Relaxed structures: Pt2Se3Te

The amount of Fe in Pt2Se3Te was varied, by putting it in place of one Pt atom (next to 3 Se and 3 Te) in cells of 24 and 12 atoms. In each cell the atoms and the lattice relaxed.

Pt2Se3Te (P3m1), relaxed in rev-vdW-DF2 (VASP):
{"group": "P3m1", "cell": {"a": 3.665, "c": 11.373}, "sites": [["Pt", "1a", 0, 0, 0.7454], ["Pt", "1c", "2/3", "1/3", 0.2594], ["Se", "1a", 0, 0, 0.3924], ["Se", "1c", "2/3", "1/3", 0.6144], ["Se", "1c", "2/3", "1/3", 0.8764], ["Te", "1a", 0, 0, 0.1121]]}

Fe substituting for Pt (next to 3 Se and 3 Te) in Pt2Se3Te (P3m1), 12.5% Fe, spin-polarized, relaxed in rev-vdW-DF2 (VASP):
{"group": "P3m1", "cell": {"a": 7.276, "c": 11.458}, "sites": [["Fe", "1a", 0, 0, 0.2637], ["Pt", "1c", "2/3", "1/3", 0.7465], ["Pt", "3d", 0.0028, 0.5014, 0.2591], ["Pt", "3d", 0.1682, 0.3364, 0.7464], ["Se", "1a", 0, 0, 0.6163], ["Se", "1a", 0, 0, 0.8768], ["Se", "1c", "2/3", "1/3", 0.3919], ["Se", "3d", 0.1539, 0.3077, 0.3836], ["Se", "3d", 0.5007, 0.0014, 0.6149], ["Se", "3d", 0.5008, 0.0016, 0.877], ["Te", "1c", "2/3", "1/3", 0.112], ["Te", "3d", 0.1583, 0.3167, 0.1166]]}

Fe substituting for Pt (next to 3 Se and 3 Te) in Pt2Se3Te (P3m1), 25% Fe, spin-polarized, relaxed in rev-vdW-DF2 (VASP):
12
Lattice="3.5998 0 0 -1.7999 3.1175 0 0 0 23.172" pbc="T T T"
Te 0 0 1.429
Fe 1.8 1.039 3.04
Se 0 0 4.372
Se 1.8 1.039 7.169
Pt 0 0 8.704
Se 1.8 1.039 10.195
Te 0 0 12.873
Pt 1.8 1.039 14.604
Se 0 0 16.15
Se 1.8 1.039 18.654
Pt 0 0 20.155
Se 1.8 1.039 21.685
